Relaxed structures: HfTiVN3

The Ti and Hf atoms of HfTiVN3 were arranged in different patterns on the sites that they share. All patterns used one cell of 12 atoms with 4 of these sites, and the atoms and the lattice relaxed.

HfTiVN3 (P3m1), relaxed in r2SCAN (VASP):
{"group": "P3m1", "cell": {"a": 3.069, "c": 7.327}, "sites": [["Hf", "1b", "1/3", "2/3", 0.0056], ["N", "1a", 0, 0, 0.1788], ["N", "1b", "1/3", "2/3", 0.4971], ["N", "1c", "2/3", "1/3", 0.8256], ["Ti", "1a", 0, 0, 0.6501], ["V", "1c", "2/3", "1/3", 0.3428]]}

HfTiVN3 (P-3m1), P-3m1 order with 33% unlike pairs, relaxed in r2SCAN (VASP):
{"group": "P-3m1", "cell": {"a": 3.064, "c": 14.69}, "sites": [["Hf", "2d", "1/3", "2/3", 0.6666], ["N", "2c", 0, 0, 0.2431], ["N", "2d", "1/3", "2/3", 0.4198], ["N", "2d", "1/3", "2/3", 0.9215], ["Ti", "2d", "1/3", "2/3", 0.1566], ["V", "1a", 0, 0, 0], ["V", "1b", 0, 0, 0.5]]}

HfTiVN3 (P-3m1), P-3m1 order with 0% unlike pairs, relaxed in r2SCAN (VASP):
{"group": "P-3m1", "cell": {"a": 3.059, "c": 14.719}, "sites": [["Hf", "2d", "1/3", "2/3", 0.4084], ["N", "1a", 0, 0, 0], ["N", "1b", 0, 0, 0.5], ["N", "2d", "1/3", "2/3", 0.162], ["N", "2d", "1/3", "2/3", 0.6792], ["Ti", "2d", "1/3", "2/3", 0.9144], ["V", "2c", 0, 0, 0.2373]]}
